Computed properties of MnCo2Ni (Pmma)

The starting structure is that of MnCo3 (Pm-3m), with 1/3 of the Co replaced by Ni in one ordered arrangement.

How was it computed?
The geometry is from PBE (VASP, 500 eV cutoff) under symmetry constraints. Values from the machine-learned potential PET-OMat-S follow a separate relaxation.

Computing times, on virtual CPUs of a shared server
Method | k-points | One run
PBE (VASP) | 7×10×7 | not given
TPSS (Quantum ESPRESSO) | 7×10×7 | 10 min on 16 CPUs
PET-OMat-S | n/a | under 1 s on 1 CPU
One run is the wall time to compute the 8-atom cell from scratch, at fixed geometry with those k-points, plus any analysis of its bands, orbitals and charges, which differs between methods.

The formation energy's elemental references include antiferromagnetic fcc Mn. The spins were started parallel, and another order may lie lower.

Where are the atoms?
The crystal is orthorhombic (Pmma). Its primitive cell in JSON:
{"lattice_angstrom": [[0.0, 4.9785, 0.0], [3.5387, 0.0, 0.0], [0.0, 0.0, -4.9982]], "species": ["Mn", "Mn", "Co", "Co", "Co", "Co", "Ni", "Ni"], "fractional": [[0.75, 0.0, 0.7439], [0.25, 0.0, 0.2561], [0.5, 0.5, 0.5], [0.0, 0.5, 0.5], [0.75, 0.0, 0.2512], [0.25, 0.0, 0.7488], [0.0, 0.5, 0.0], [0.5, 0.5, 0.0]]}

What does the calculation predict?
Formation energy (eV/atom): PBE gives 0.030, PET-OMat-S gives 0.009
Spin moment per atom (μB): PBE gives 1.30
Volume per atom (Å³): PBE gives 11.01, PET-OMat-S gives 10.97
Bulk modulus (GPa): PET-OMat-S gives 95

It has no band gap in PBE, and the states at the Fermi level are mainly Co d and Mn d. The force field MEAM disagrees on the bulk modulus, giving 190 GPa. TPSS in the program Quantum ESPRESSO disagrees on the spin moment per atom, giving 1.69 μB. PBE in the program GPAW has no result, as it didn't converge within the allowed steps. PBEsol in the program GPAW has no result, as it didn't converge within the allowed steps.

What is known of its stability?
At 0 K, PET-OMat-S finds no imaginary vibration in a supercell of 64 atoms. In PBE it is unstable against its elements.